Trigonal Hf2Nb2CrC5 from first principles

Hf2Nb2CrC5 was derived from Hf2Nb2VC5 (R3m; itself made from HfC by substitution) by replacing V by Cr.

How was it computed?
The DFT code relaxed the cell in PBEsol, with the DFT code's soft PAW datasets, plane waves to 420 eV, Gaussian smearing of 0.1 eV. A copy was also relaxed with the machine-learned potential SevenNet-l3i5.

Computing times, on virtual CPUs of a shared Intel Xeon (Granite Rapids) server
Method | k-points | Work | Runs | Total CPU time
PBEsol | 12×12×12 | 4 cells of 10 atoms, relaxed | 32 | 2 h
SevenNet-l3i5 | n/a | 4 cells of 10 atoms, relaxed, some with phonons and elastic constants | 262 | 5.9 min
This crystal was computed as one of a series. A total includes any relaxation, mostly from another method's geometry, and further runs for band edges, spin states, other properties or references, whose cells and meshes can differ.

The formation energy's elemental references include diamond-cubic C. The density of states is a broadened average over interpolated bands, and can be 20% or more from the value at the Fermi level itself. Bulk Hf2Nb2CrC5 was computed with parallel spins. At its relaxed geometry under PBEsol, the lower of two antiparallel starts ends within 15 meV per magnetic atom, so the true order is left open.

Where are the atoms?
Trigonal, R3m (No. 160, hexagonal axes), with a = 3.163 Å, c = 37.872 Å
C 3a (0, 0, 0.2940), 3a (0, 0, 0.9045), 3a (0, 0, 0.5042), 3a (0, 0, 0.0993), 3a (0, 0, 0.6983)
Cr 3a (0, 0, 0.5985)
Nb 3a (0, 0, 0.2052), 3a (0, 0, 0.3988)
Hf 3a (0, 0, 0.9954), 3a (0, 0, 0.8016)

What does the calculation predict?
Formation energy (eV/atom): PBEsol gives −0.613, SevenNet-l3i5 gives −0.570
Spin moment per atom (μB): PBEsol gives 0.16
Volume per atom (Å³): PBEsol gives 10.94, SevenNet-l3i5 gives 11.32
Bulk modulus (GPa): SevenNet-l3i5 gives 256
Density of states at E_F (states/eV per atom): PBEsol gives 0.43

It has no band gap in PBEsol, and the states at the Fermi level are mainly Cr d and Nb d.

What is known of its stability?
At 0 K, SevenNet-l3i5 finds no imaginary vibration in a supercell of 40 atoms.